Relaxed structures: RbKCl2

Films of RbKCl2 with (110) faces were cut to different thicknesses. Each has the bulk's composition, and bare surfaces. Indices refer to the conventional cell of the ordered crystal (P4/mmm). On the cubic axes of the simpler crystal in which K and Rb aren't told apart, (110) is of the type {100}. The in-plane lattice was held at the bulk's, and all atoms relaxed.

The (110) surface of RbKCl2 (P4/mmm), 9.8 Å film, relaxed in PBE:
12
Lattice="6.5545 0 0 0 6.5554 0 0 0 19.5554" pbc="T T F"
Cl 3.277 3.278 6.441
Rb 3.277 0 6.466
Cl 0 0 6.605
K 0 3.278 6.634
K 0 0 9.778
Cl 3.277 0 9.778
Cl 0 3.278 9.778
Rb 3.277 3.278 9.778
Cl 0 0 12.95
K 0 3.278 12.922
Rb 3.277 0 13.09
Cl 3.277 3.278 13.114

The (110) surface of RbKCl2 (P4/mmm), 13.1 Å film, relaxed in PBE:
16
Lattice="6.5545 0 0 0 6.5554 0 0 0 22.8331" pbc="T T F"
Rb 3.277 0 6.449
Cl 3.277 3.278 6.433
Cl 0 0 6.625
K 0 3.278 6.663
K 0 0 9.792
Cl 3.277 0 9.752
Cl 0 3.278 9.814
Rb 3.277 3.278 9.761
Cl 0 0 13.019
K 0 3.278 13.041
Rb 3.277 0 13.072
Cl 3.277 3.278 13.081
K 0 0 16.171
Cl 0 3.278 16.208
Cl 3.277 0 16.4
Rb 3.277 3.278 16.384

The (110) surface of RbKCl2 (P4/mmm), 16.4 Å film, relaxed in PBE:
20
Lattice="6.5545 0 0 0 6.5554 0 0 0 26.1108" pbc="T T F"
Rb 3.277 0 6.446
Cl 3.277 3.278 6.425
Cl 0 0 6.64
K 0 3.278 6.672
Cl 3.277 0 9.746
Rb 3.277 3.278 9.75
K 0 0 9.811
Cl 0 3.278 9.828
Cl 0 0 13.055
Rb 3.277 0 13.055
K 0 3.278 13.055
Cl 3.277 3.278 13.055
K 0 0 16.299
Cl 0 3.278 16.283
Cl 3.277 0 16.365
Rb 3.277 3.278 16.361
K 0 3.278 19.439
Cl 0 0 19.471
Rb 3.277 0 19.665
Cl 3.277 3.278 19.685

The (110) surface of RbKCl2 (P4/mmm), 19.7 Å film, relaxed in PBE:
24
Lattice="6.5545 0 0 0 6.5554 0 0 0 29.3885" pbc="T T F"
Rb 3.277 0 6.441
Cl 3.277 3.278 6.422
Cl 0 0 6.643
K 0 3.278 6.676
Cl 3.277 0 9.739
Rb 3.277 3.278 9.746
K 0 0 9.816
Cl 0 3.278 9.835
Rb 3.277 0 13.044
Cl 3.277 3.278 13.048
Cl 0 0 13.068
K 0 3.278 13.074
K 0 0 16.315
Cl 3.277 0 16.34
Cl 0 3.278 16.32
Rb 3.277 3.278 16.345
Cl 0 0 19.553
Rb 3.277 0 19.642
K 0 3.278 19.573
Cl 3.277 3.278 19.649
K 0 0 22.712
Cl 0 3.278 22.746
Rb 3.277 3.278 22.948
Cl 3.277 0 22.966
